Relaxed structures: SnSi5C6

In SnSi5C6, one Si atom in 15 (site 1 of 5) was replaced by Al, P or Ga. All runs used one cell of 36 atoms, in which the atoms and the lattice relaxed.

Al substituting for Si (site 1 of 5) in SnSi5C6 (P3m1), 1 in 15, spin-polarized, relaxed in PBE (VASP):
{"group": "P31m", "cell": {"a": 5.51, "c": 15.752}, "sites": [["Al", "1a", 0, 0, 0.8405], ["C", "1a", 0, 0, 0.0383], ["C", "1a", 0, 0, 0.712], ["C", "2b", "1/3", "2/3", 0.0406], ["C", "2b", "1/3", "2/3", 0.7173], ["C", "3c", 0, 0.3333, 0.3577], ["C", "3c", 0, 0.351, 0.8798], ["C", "3c", 0, 0.6647, 0.5594], ["C", "3c", 0, 0.667, 0.1995], ["Si", "1a", 0, 0, 0.1586], ["Si", "2b", "1/3", "2/3", 0.1596], ["Si", "2b", "1/3", "2/3", 0.8404], ["Si", "3c", 0, 0.3368, 0.9987], ["Si", "3c", 0, 0.667, 0.3192], ["Si", "3c", 0, 0.6685, 0.6793], ["Sn", "3c", 0, 0.3323, 0.4976]]}

P substituting for Si (site 1 of 5) in SnSi5C6 (P3m1), 1 in 15, spin-polarized, relaxed in PBE (VASP):
{"group": "P31m", "cell": {"a": 5.499, "c": 15.607}, "sites": [["C", "1a", 0, 0, 0.039], ["C", "1a", 0, 0, 0.7214], ["C", "2b", "1/3", "2/3", 0.0372], ["C", "2b", "1/3", "2/3", 0.7171], ["C", "3c", 0, 0.3229, 0.8765], ["C", "3c", 0, 0.3334, 0.3583], ["C", "3c", 0, 0.6664, 0.1987], ["C", "3c", 0, 0.6682, 0.5608], ["P", "1a", 0, 0, 0.8378], ["Si", "1a", 0, 0, 0.1606], ["Si", "2b", "1/3", "2/3", 0.1598], ["Si", "2b", "1/3", "2/3", 0.8367], ["Si", "3c", 0, 0.3312, 0.0001], ["Si", "3c", 0, 0.6638, 0.6784], ["Si", "3c", 0, 0.6665, 0.3202], ["Sn", "3c", 0, 0.3339, 0.4998]]}

Ga substituting for Si (site 1 of 5) in SnSi5C6 (P3m1), 1 in 15, spin-polarized, relaxed in PBE (VASP):
{"group": "P31m", "cell": {"a": 5.513, "c": 15.772}, "sites": [["C", "1a", 0, 0, 0.0386], ["C", "1a", 0, 0, 0.71], ["C", "2b", "1/3", "2/3", 0.0411], ["C", "2b", "1/3", "2/3", 0.7172], ["C", "3c", 0, 0.3332, 0.3577], ["C", "3c", 0, 0.354, 0.8804], ["C", "3c", 0, 0.6644, 0.559], ["C", "3c", 0, 0.667, 0.1998], ["Ga", "1a", 0, 0, 0.8395], ["Si", "1a", 0, 0, 0.1589], ["Si", "2b", "1/3", "2/3", 0.16], ["Si", "2b", "1/3", "2/3", 0.8401], ["Si", "3c", 0, 0.337, 0.9993], ["Si", "3c", 0, 0.667, 0.3194], ["Si", "3c", 0, 0.6678, 0.6786], ["Sn", "3c", 0, 0.3321, 0.4975]]}
